Relaxed structures: GdPt2Sn

The amount of Al in GdPt2Sn was varied, by putting it in place of one Sn atom in cells of 32 and 16 atoms. In each cell the atoms and the lattice relaxed.

GdPt2Sn (P63/mmc), spin-polarized, relaxed in PBEsol (VASP):
{"group": "P6_3/mmc", "cell": {"a": 4.529, "c": 9.002}, "sites": [["Gd", "2c", "1/3", "2/3", 0.25], ["Pt", "4f", "1/3", "2/3", 0.588], ["Sn", "2a", 0, 0, 0]]}

GdPt2Sn (P63/mmc), spin-polarized, relaxed in r2SCAN+rVV10 (VASP):
{"group": "P6_3/mmc", "cell": {"a": 4.533, "c": 9.115}, "sites": [["Gd", "2c", "1/3", "2/3", 0.25], ["Pt", "4f", "1/3", "2/3", 0.5874], ["Sn", "2a", 0, 0, 0]]}

Al substituting for Sn in GdPt2Sn (P63/mmc), 12.5% Al, spin-polarized, relaxed in PBEsol (VASP):
{"group": "P-3m1", "cell": {"a": 9.015, "c": 9.012}, "sites": [["Al", "1a", 0, 0, 0], ["Gd", "2d", "1/3", "2/3", 0.7532], ["Gd", "6i", 0.1656, 0.3312, 0.2498], ["Pt", "2d", "1/3", "2/3", 0.0897], ["Pt", "2d", "1/3", "2/3", 0.4135], ["Pt", "6i", 0.1607, 0.3213, 0.9161], ["Pt", "6i", 0.1672, 0.3343, 0.5903], ["Sn", "1b", 0, 0, 0.5], ["Sn", "3e", 0, 0.5, 0], ["Sn", "3f", 0, 0.5, 0.5]]}

Al substituting for Sn in GdPt2Sn (P63/mmc), 12.5% Al, spin-polarized, relaxed in r2SCAN+rVV10 (VASP):
{"group": "P-3m1", "cell": {"a": 9.021, "c": 9.123}, "sites": [["Al", "1a", 0, 0, 0], ["Gd", "2d", "1/3", "2/3", 0.7531], ["Gd", "6i", 0.1655, 0.3311, 0.2496], ["Pt", "2d", "1/3", "2/3", 0.0891], ["Pt", "2d", "1/3", "2/3", 0.4137], ["Pt", "6i", 0.1609, 0.3218, 0.9164], ["Pt", "6i", 0.1672, 0.3343, 0.5897], ["Sn", "1b", 0, 0, 0.5], ["Sn", "3e", 0, 0.5, 0], ["Sn", "3f", 0, 0.5, 0.5]]}
